Trigonal NaLi2InP2 from first principles

NaLi2InP2 was modelled from NaLi2AcP2 (P-3m1) by replacing Ac by In.

How was it computed?
The geometry is from r2SCAN (our DFT code, 590 eV cutoff) under symmetry constraints. Single-point runs followed with the hybrid HSE06 (our DFT code). Values from PBEsol (our DFT code) follow a separate relaxation.

Computing times, on virtual CPUs of a shared AMD EPYC server
Method | k-points | One run
r2SCAN (our DFT code) | 7×7×4 | 22 s on 1 CPU
PBEsol (our DFT code) | 7×7×4 | 18 s on 1 CPU
mBJ (VASP) | 7×7×4 | not given
HSE06 (our DFT code) | 4×4×2 | 32 s on 1 CPU
DD-RSH-CAM (VASP) | 4×4×2 | not given
One run is the wall time to compute the 6-atom cell from scratch, at fixed geometry with those k-points, plus any analysis of its bands, orbitals and charges, which differs between methods. One run of DD-RSH-CAM (VASP) leaves out the run for its permittivity.

An atom moved by 1.1 Å as the cell relaxed, so its bonds may not be those that it was built with. A machine-learned potential finds that this structure, once disturbed, distorts and gains at least 132 meV per atom. The formation energy's elemental references include orthorhombic P.

Where are the atoms?
The crystal is trigonal (P-3m1). Its primitive cell in POSCAR format:
NaLi2InP2
1.0
-2.0858 3.6127 0
-2.0858 -3.6127 0
0 0 7.1757
Li Na P In
2 1 2 1
Direct
0.3333 0.6667 0.2856
0.6667 0.3333 0.7144
0 0 0
0.3333 0.6667 0.7206
0.6667 0.3333 0.2794
0 0 0.5

What is known of its stability?
At 0 K, r2SCAN finds no imaginary vibration at the zone centre, though PBEsol finds it unstable against strain.

What does the calculation predict?
Property | Method and value
Band gap (eV) | r2SCAN gives 0.78, HSE06 gives 1.06, PBEsol gives 0.43
Formation energy (eV/atom) | r2SCAN gives −0.478, PBEsol gives −0.377
Volume per atom (Å³) | r2SCAN gives 18.02, PBEsol gives 17.74
Harmonic-mean electron mass (m_e) | r2SCAN gives 0.417, PBEsol gives 0.378

In r2SCAN the gap is indirect; the valence edge is mainly P p; the conduction edge is mainly In s and P p. mBJ in the program VASP disagrees on the harmonic-mean electron mass, giving 0.528 m_e. The machine-learned potential PET-OMat-S+D3(BJ) disagrees on the volume per atom, giving 16.40 Å³. mBEEF in the program VASP has no result, as its relaxation didn't settle in 14 steps.